Computed properties of ZnScAlSeTe3 (P1)

ZnScAlSeTe3 was built from ZnInAlSeTe3 (P1) by replacing In by Sc.

Method
The geometry is from PBEsol (VASP, 500 eV cutoff). Single-point runs followed with the hybrid HSE06 (VASP). Values from the machine-learned potential MACE-MPA-0 follow a separate relaxation.

Computing times, on virtual CPUs of a shared AMD EPYC server
Method | k-points | One run
PBEsol (VASP) | 7×7×6 | 2.7 min on 6 CPUs
HSE06 (VASP) | 4×4×3 | 12 min on 16 CPUs
MACE-MPA-0 | n/a | under 1 s on 1 CPU
One run is the wall time to compute the 7-atom cell from scratch, at fixed geometry with those k-points, plus any analysis of its bands, orbitals and charges, which differs between methods.

Spin-orbit coupling is left out of the properties listed below, though the crystal holds Te.

Properties
Property | Method and value
Band gap (eV) | PBEsol gives 0.74, HSE06 gives 1.59
Formation energy (eV/atom) | PBEsol gives −0.638, MACE-MPA-0 gives −0.725
Volume per atom (Å³) | PBEsol gives 30.06, MACE-MPA-0 gives 31.91
Bulk modulus (GPa) | MACE-MPA-0 gives 27
Harmonic-mean electron mass (m_e) | PBEsol gives 0.424
Harmonic-mean hole mass (m_e) | PBEsol gives 0.70

In PBEsol the gap is indirect; the valence edge is mainly Te p; the conduction edge is mainly Sc d.

Stability
At 0 K, MACE-MPA-0 finds no imaginary vibration in a supercell of 56 atoms.

Structure
The crystal is triclinic (P1). Its primitive cell in POSCAR format:
ZnScAlSeTe3
1.0
5.8828 0.0321 0.0378
0.0867 5.8307 0.0386
2.9605 2.9305 6.1728
Al Zn Se Sc Te
1 1 1 1 3
Direct
0.5203 0.4823 0.0021
0.0051 0.0007 0.0015
0.6204 0.1074 0.2338
0.75 0.2333 0.4778
0.1562 0.6317 0.2608
0.371 0.4007 0.7421
0.9125 0.8502 0.7438

Sc has 1 Se at 2.58 and 3 Te at 2.77 to 2.79 Å; Al has 1 Se at 2.41 and 3 Te at 2.62 to 2.65 Å; Zn has 1 Se at 2.48 and 3 Te at 2.64 to 2.66 Å.